Relaxed structures: IrAg2CuAl4

In IrAg2CuAl4, every Ir atom was replaced by Rh or Pt. Each began in the structure of IrAg2CuAl4, and the atoms and the lattice relaxed within its symmetry.

IrAg2CuAl4 (P3m1), relaxed in vdW-DF3-opt2 (Quantum ESPRESSO):
{"group": "P3m1", "cell": {"a": 4.228, "c": 8.166}, "sites": [["Ag", "1b", "1/3", "2/3", 0.5654], ["Ag", "1c", "2/3", "1/3", 0.0963], ["Al", "1a", 0, 0, 0.241], ["Al", "1a", 0, 0, 0.7347], ["Al", "1b", "1/3", "2/3", 0.9188], ["Al", "1c", "2/3", "1/3", 0.4366], ["Cu", "1b", "1/3", "2/3", 0.2488], ["Ir", "1c", "2/3", "1/3", 0.7584]]}

IrAg2CuAl4 (P3m1), relaxed in LDA (VASP):
{"group": "P3m1", "cell": {"a": 4.185, "c": 8.012}, "sites": [["Ag", "1b", "1/3", "2/3", 0.5672], ["Ag", "1c", "2/3", "1/3", 0.0995], ["Al", "1a", 0, 0, 0.2358], ["Al", "1a", 0, 0, 0.7309], ["Al", "1b", "1/3", "2/3", 0.9207], ["Al", "1c", "2/3", "1/3", 0.4363], ["Cu", "1b", "1/3", "2/3", 0.2498], ["Ir", "1c", "2/3", "1/3", 0.7599]]}

IrAg2CuAl4 (P3m1), relaxed in vdW-DF-C09 (SIESTA):
{"group": "P3m1", "cell": {"a": 4.236, "c": 8.1}, "sites": [["Ag", "1b", "1/3", "2/3", 0.567], ["Ag", "1c", "2/3", "1/3", 0.0965], ["Al", "1a", 0, 0, 0.2407], ["Al", "1a", 0, 0, 0.7332], ["Al", "1b", "1/3", "2/3", 0.9198], ["Al", "1c", "2/3", "1/3", 0.436], ["Cu", "1b", "1/3", "2/3", 0.2485], ["Ir", "1c", "2/3", "1/3", 0.7583]]}

RhAg2CuAl4 (P3m1), relaxed in PBEsol (our DFT code):
{"group": "P3m1", "cell": {"a": 4.204, "c": 8.048}, "sites": [["Ag", "1b", "1/3", "2/3", 0.5717], ["Ag", "1c", "2/3", "1/3", 0.0959], ["Al", "1a", 0, 0, 0.2334], ["Al", "1a", 0, 0, 0.7312], ["Al", "1b", "1/3", "2/3", 0.9218], ["Al", "1c", "2/3", "1/3", 0.4357], ["Cu", "1b", "1/3", "2/3", 0.2522], ["Rh", "1c", "2/3", "1/3", 0.7582]]}

RhAg2CuAl4 (P3m1), relaxed in HSE06 (our DFT code):
{"group": "P3m1", "cell": {"a": 4.225, "c": 8.123}, "sites": [["Ag", "1b", "1/3", "2/3", 0.5705], ["Ag", "1c", "2/3", "1/3", 0.0937], ["Al", "1a", 0, 0, 0.2396], ["Al", "1a", 0, 0, 0.7356], ["Al", "1b", "1/3", "2/3", 0.9168], ["Al", "1c", "2/3", "1/3", 0.4374], ["Cu", "1b", "1/3", "2/3", 0.2505], ["Rh", "1c", "2/3", "1/3", 0.756]]}

PtAg2CuAl4 (P3m1), relaxed in vdW-DF3-opt2 (Quantum ESPRESSO):
{"group": "P3m1", "cell": {"a": 4.274, "c": 8.072}, "sites": [["Ag", "1b", "1/3", "2/3", 0.5669], ["Ag", "1c", "2/3", "1/3", 0.0979], ["Al", "1a", 0, 0, 0.2416], ["Al", "1a", 0, 0, 0.7325], ["Al", "1b", "1/3", "2/3", 0.923], ["Al", "1c", "2/3", "1/3", 0.4316], ["Cu", "1b", "1/3", "2/3", 0.2476], ["Pt", "1c", "2/3", "1/3", 0.7588]]}

PtAg2CuAl4 (P3m1), relaxed in LDA (VASP):
{"group": "P3m1", "cell": {"a": 4.225, "c": 7.93}, "sites": [["Ag", "1b", "1/3", "2/3", 0.5694], ["Ag", "1c", "2/3", "1/3", 0.1009], ["Al", "1a", 0, 0, 0.2355], ["Al", "1a", 0, 0, 0.7277], ["Al", "1b", "1/3", "2/3", 0.9246], ["Al", "1c", "2/3", "1/3", 0.4322], ["Cu", "1b", "1/3", "2/3", 0.2495], ["Pt", "1c", "2/3", "1/3", 0.7603]]}

PtAg2CuAl4 (P3m1), relaxed in HSE06 (our DFT code):
{"group": "P3m1", "cell": {"a": 4.276, "c": 8.079}, "sites": [["Ag", "1b", "1/3", "2/3", 0.5682], ["Ag", "1c", "2/3", "1/3", 0.0968], ["Al", "1a", 0, 0, 0.2447], ["Al", "1a", 0, 0, 0.7353], ["Al", "1b", "1/3", "2/3", 0.9191], ["Al", "1c", "2/3", "1/3", 0.431], ["Cu", "1b", "1/3", "2/3", 0.2478], ["Pt", "1c", "2/3", "1/3", 0.7572]]}

PtAg2CuAl4 (P3m1), relaxed in vdW-DF-C09 (SIESTA):
{"group": "P3m1", "cell": {"a": 4.277, "c": 8.029}, "sites": [["Ag", "1b", "1/3", "2/3", 0.5688], ["Ag", "1c", "2/3", "1/3", 0.0983], ["Al", "1a", 0, 0, 0.2407], ["Al", "1a", 0, 0, 0.7298], ["Al", "1b", "1/3", "2/3", 0.9237], ["Al", "1c", "2/3", "1/3", 0.4316], ["Cu", "1b", "1/3", "2/3", 0.2482], ["Pt", "1c", "2/3", "1/3", 0.7589]]}
